Relaxed structures: SnSi2CGe2

In SnSi2CGe2, every Si atom was replaced by Zr or Nb. Each began in the structure of SnSi2CGe2, and the atoms and the lattice relaxed within its symmetry.

SnSi2CGe2 (P3m1), unstable to distortion according to a learned potential, relaxed in PBEsol (GPAW) (doubtful: the result may have an error that comes from the set-up or the analysis):
{"group": "P3m1", "cell": {"a": 3.679, "c": 19.574}, "sites": [["C", "1a", 0, 0, 0.716], ["C", "1b", "1/3", "2/3", 0.8372], ["Ge", "1a", 0, 0, 0.2291], ["Ge", "1b", "1/3", "2/3", 0.3984], ["Ge", "1c", "2/3", "1/3", 0.0226], ["Ge", "1c", "2/3", "1/3", 0.568], ["Si", "1a", 0, 0, 0.3504], ["Si", "1a", 0, 0, 0.8121], ["Si", "1b", "1/3", "2/3", 0.5205], ["Si", "1c", "2/3", "1/3", 0.6902], ["Sn", "1b", "1/3", "2/3", 0.9496], ["Sn", "1c", "2/3", "1/3", 0.156]]}

SnZr2CGe2 (P3m1), unstable to distortion according to a learned potential, relaxed in PBEsol (GPAW) (doubtful: the result may have an error that comes from the set-up or the analysis):
{"group": "P3m1", "cell": {"a": 3.837, "c": 21.32}, "sites": [["C", "1a", 0, 0, 0.7289], ["C", "1b", "1/3", "2/3", 0.851], ["Ge", "1a", 0, 0, 0.2041], ["Ge", "1b", "1/3", "2/3", 0.394], ["Ge", "1c", "2/3", "1/3", 0.0147], ["Ge", "1c", "2/3", "1/3", 0.5823], ["Sn", "1b", "1/3", "2/3", 0.9527], ["Sn", "1c", "2/3", "1/3", 0.1376], ["Zr", "1a", 0, 0, 0.3315], ["Zr", "1a", 0, 0, 0.8293], ["Zr", "1b", "1/3", "2/3", 0.517], ["Zr", "1c", "2/3", "1/3", 0.707]]}
